Crystal record: BaIrBi2 (Cmcm)

BaIrBi2 was derived from BaNiBi2 (Cmcm) by replacing Ni by Ir.

Structure relaxed by PBEsol in the program GPAW. Also run on that structure: the hybrid HSE06 (VASP). Relaxed separately: the machine-learned potential PET-OMat-S.

Computing times, on virtual CPUs of a shared Intel Xeon server
Method | k-points | One run
PBEsol (GPAW) | 8×8×7 | 4.3 min on 8 CPUs
HSE06 (VASP) | 6×6×6 | not given
PET-OMat-S | n/a | under 1 s on 1 CPU
One run is the wall time to compute the 8-atom cell from scratch, at fixed geometry with those k-points, plus any analysis of its bands, orbitals and charges, which differs between methods. HSE06 (VASP) takes its exact exchange from every second k-point along each axis.

HSE06 tends to make a metal's bands too wide and its moments too large, so a GGA is often nearer to measurement. The density of states is a broadened average over interpolated bands, and can be 20% or more from the value at the Fermi level itself.

data_BaIrBi2
_symmetry_space_group_name_H-M 'Cmcm'
_symmetry_Int_Tables_number 63
_cell_length_a 4.892
_cell_length_b 19.215
_cell_length_c 4.987
_cell_angle_alpha 90
_cell_angle_beta 90
_cell_angle_gamma 90
loop_
_atom_site_label
_atom_site_fract_x
_atom_site_fract_y
_atom_site_fract_z
Ir1 0 0.6861 0.25
Ba1 0 0.1107 0.75
Bi1 0 0.5484 0.25
Bi2 0 0.2513 0.25

Property | PBEsol | HSE06 | PET-OMat-S
Formation energy (eV/atom) | −0.427 | n/a | −0.382
Volume per atom (Å³) | 29.30 | n/a | 30.82
Bulk modulus (GPa) | n/a | n/a | 51
Density of states at E_F (states/eV per atom) | 0.49 | 0.35 | n/a

It has no band gap in PBEsol, and the states at the Fermi level are mainly Ir d and Bi p. It has none in HSE06 either.

At 0 K, PET-OMat-S finds no imaginary vibration in a supercell of 16 atoms.